Relaxed structures: Pb4SSe3

In Pb4SSe3, every Pb atom was replaced by Zn, Ge, Cd or Sn. Each began in the structure of Pb4SSe3, and the atoms and the lattice relaxed within its symmetry.

Cd4SSe3 (P4/mmm), relaxed in PBEsol (GPAW):
{"group": "P4/mmm", "cell": {"a": 3.935, "c": 11.142}, "sites": [["Cd", "1c", 0.5, 0.5, 0], ["Cd", "1d", 0.5, 0.5, 0.5], ["Cd", "2g", 0, 0, 0.2578], ["S", "1b", 0, 0, 0.5], ["Se", "1a", 0, 0, 0], ["Se", "2h", 0.5, 0.5, 0.2528]]}
